Trigonal H4MnBi3NS6 from first principles

H4MnBi3NS6 was derived from H4MnAs3NS6 (R3) by replacing As by Bi.

Method
The geometry is from HSE06 (our DFT code, 420 eV cutoff) under symmetry constraints. Single-point runs followed with the hybrid HISS (our DFT code). Values from r2SCAN (our DFT code) and the machine-learned potential PET-OMat-S follow a separate relaxation.

Computing times, on virtual CPUs of a shared Intel Xeon server
Method | k-points | One run
HSE06 (our DFT code) | 4×4×4 | 2.3 min on 6 CPUs
HSE06 (VASP) | 3×3×3 | not given
r2SCAN (our DFT code) | 4×4×4 | 3 min on 2 CPUs
r2SCAN (our DFT code, second run) | 4×4×4 | 2.7 min on 1 CPU
HISS (our DFT code) | 2×2×2 | 3.2 min on 1 CPU
PET-OMat-S | n/a | 1 s on 1 CPU
PBEsol+DMFT (w2dynamics) | 6×6×6 | not given
One run is the wall time to compute the 15-atom cell from scratch, at fixed geometry with those k-points, plus any analysis of its bands, orbitals and charges, which differs between methods. Semilocal runs correct the energies, forces and stresses of HSE06 (VASP) for a coarse k-mesh, and a single run's time leaves them out. DMFT's k-points and times are for primitive cells, which can have fewer atoms, and one run covers its bands and all the iterations of its loop.

Spin-orbit coupling is left out of the properties listed below, though the crystal holds Bi. The formation energy's elemental references include antiferromagnetic fcc Mn and the S8 molecule. HISS is a doubly range-separated hybrid on PBE, with exact exchange only at middle range. The spins were started parallel, and another order may lie lower.

Structure
The crystal is trigonal, R3 (No. 146, hexagonal axes), with a = 9.880 Å, c = 10.834 Å. Its sites are H 3a (0, 0, 0.1041), 9b (0.5523, 0.2747, 0.3133); N 3a (0, 0, 0.0093); S 9b (0.0997, 0.6228, 0.2022), 9b (0.2534, 0.0682, 0.2508); Mn 3a (0, 0, 0.3806); Bi 9b (0.4707, 0.0953, 0.0105). Mn has 6 S at 2.65 to 2.71 Å; Bi has 4 S at 2.46 to 3.05 Å.

Properties
Property | HSE06 | r2SCAN | PET-OMat-S | HISS
Band gap (eV) | 2.12 | 1.37 | n/a | 2.45
Formation energy (eV/atom) | −0.407 | −0.434 | −0.331 | n/a
Spin moment per atom (μB) | 0.33 | 0.33 | n/a | 0.33
Volume per atom (Å³) | 20.35 | 20.00 | 20.06 | n/a
Bulk modulus (GPa) | n/a | n/a | 24 | n/a
Harmonic-mean electron mass (m_e) | n/a | 0.409 | n/a | n/a

PBEsol in our DFT code disagrees on the band gap, giving 0.43 eV. Dynamical mean-field theory (PBEsol+DMFT in w2dynamics; U = 6.8 eV and J = 0.76 eV on Mn d; a static U of 6 eV on N p and 3 eV on S p) describes the paramagnet at 600 K. Such results depend on U and J, and a gap is typically 0.6 eV off. The paramagnet is an insulator, whose states are 18% Mn d just below the gap and 1% just above. It has a gap of about 1.8 eV and unscreened d moments of up to 4.8 μB.

Stability
At 0 K, PBEsol in our DFT code finds no imaginary vibration at the zone centre.